Lu2Mg (P63/mmc)

This crystal was modelled from Lu2In (P63/mmc) by replacing In by Mg.

We optimised the atoms and lattice with plane-wave r2SCAN, keeping the symmetry. For comparison we relaxed it with the hybrid HSE06.

Computing times, on virtual CPUs of a shared AMD EPYC server
Method | k-points | One run
r2SCAN | 9×9×6 | 36 s on 1 CPU
r2SCAN+SOC | 9×9×6 | 62 s on 2 CPUs
HSE06 | 7×7×5 | 28 s on 8 CPUs
One run is the wall time to compute the 6-atom cell from scratch, at fixed geometry with those k-points, plus any analysis of its bands, orbitals and charges, which differs between methods.

A machine-learned potential finds that this structure, once disturbed, distorts and gains at least 41 meV per atom. The plasma energy is the unscreened one, from the bands' slopes on the Fermi surface, which was sampled on a fine grid of its own, and not on the k-mesh. It is not the plasmon's energy, which is shifted by transitions between bands. Among metals that have been measured, Drude fits to optical data mostly come within 10% of such values for simple and noble metals. They are up to about 40% lower for transition metals and their compounds, and lower still for strongly correlated ones. The mean over directions is a root mean square. The product ρλ of resistivity and mean free path follows from the Fermi surface alone, which was sampled on a fine grid of its own, and not on the k-mesh. It assumes one mean free path λ for all electrons, and gives neither ρ nor λ by itself. The smaller it is, the less resistivity a thin film's or wire's surfaces add. As a guide to real films it is rough: among metals that have been measured, fits to resistivity against thickness match it for some, and are larger for most, at times tenfold. The mean over directions is a harmonic one. HSE06 tends to make a metal's bands too wide and its moments too large, so a GGA is often nearer to measurement.

The crystal is hexagonal (P63/mmc). Its primitive cell in extended XYZ format, in Å:
6
Lattice="5.2778 0 0 -2.6389 4.5707 0 0 0 6.7436" pbc="T T T"
Mg 0 3.047 5.058
Mg 2.639 1.524 1.686
Lu 0 0 0
Lu 0 0 3.372
Lu 0 3.047 1.686
Lu 2.639 1.524 5.058

Formation energy (eV/atom): r2SCAN gives 0.022, HSE06 gives −0.002
Volume per atom (Å³): r2SCAN gives 27.11, HSE06 gives 28.18
Drude plasma energy (mean over directions), in eV: r2SCAN gives 2.11
Resistivity times mean free path, ρλ (mean over directions), in 10⁻¹⁶ Ω m²: r2SCAN gives 30.8

It has no band gap in r2SCAN, and the states at the Fermi level are mainly Lu d. It has none in HSE06 either. PBEsol in a DFT program disagrees on the resistivity times mean free path, ρλ (mean over directions), giving 20.3 × 10⁻¹⁶ Ω m².

At 0 K, PBEsol in a DFT program finds a vibration that is very soft or unstable, though HSE06 finds no imaginary vibration at the zone centre. In r2SCAN it is unstable against its elements.